Monoclinic InZn2 from first principles

InZn2 was derived from InGa2 (I4/mmm) by replacing Ga by Ge, then replacing Ge by Zn.

PBEsol: plane-wave DFT (our DFT code), gave the structure
HSE06: hybrid DFT (our DFT code), relaxed for itself
rMS-RPBEl: meta-GGA DFT (VASP), relaxed for itself

Computing times, on virtual CPUs of a shared AMD EPYC server
Method | k-points | One run
PBEsol (our DFT code) | 12×12×7 | 46 s on 1 CPU
r2SCAN (VASP) | 12×12×7 | not given
rMS-RPBEl (VASP) | 12×12×7 | not given
HSE06 (our DFT code) | 10×10×6 | 69 s on 2 CPUs
One run is the wall time to compute the 3-atom cell from scratch, at fixed geometry with those k-points, plus any analysis of its bands, orbitals and charges, which differs between methods.

A machine-learned potential finds that this structure, once disturbed, distorts and gains at least 32 meV per atom. The relaxed crystal lies within 0.1 Å of the higher symmetry I4/mmm. In a test of crystals so near a higher symmetry, about one in twenty had stopped over 1 meV per atom short of its minimum. The Fermi velocity is from interpolated bands, which at times puts it 10 to 20% too low. HSE06 tends to make a metal's bands too wide and its moments too large, so a GGA is often nearer to measurement. rMS-RPBEl is a regularised meta-GGA “made simple”, meant for molecules on metals. The density of states is a broadened average over interpolated bands, and can be 20% or more from the value at the Fermi level itself.

The crystal is monoclinic (C2/m). Its primitive cell in POSCAR format:
InZn2
1.0
-2.9635 0.004 0.0156
0.004 -2.9635 0.0156
1.4558 1.4558 6.107
Zn In
2 1
Direct
0.315 0.315 0.6342
0.685 0.685 0.3658
0 0 0

At 0 K, PBEsol finds almost no stiffness against one strain, though PBEsol in the program VASP finds no imaginary vibration at the zone centre. In PBEsol it is unstable against its elements.

Property | Method and value
Formation energy (eV/atom) | PBEsol gives 0.110, HSE06 gives 0.094
Volume per atom (Å³) | PBEsol gives 17.92, HSE06 gives 19.01, rMS-RPBEl gives 18.34
Density of states at E_F (states/eV per atom) | PBEsol gives 0.29, HSE06 gives 0.26, rMS-RPBEl gives 0.29
Highest phonon at Γ (cm⁻¹) | PBEsol gives 142, HSE06 gives 133
Mean Fermi velocity (10⁵ m/s) | PBEsol gives 14.8, HSE06 gives 16.5, rMS-RPBEl gives 15.0

It has no band gap in PBEsol, and the states at the Fermi level are mainly In p, Zn p and Zn s. It has none in HSE06 either. The hybrid HISS in our DFT code has no result, as its relaxation didn't settle in 14 steps. The machine-learned potential SevenNet-l3i5 has no result, as it relaxes the crystal to another structure.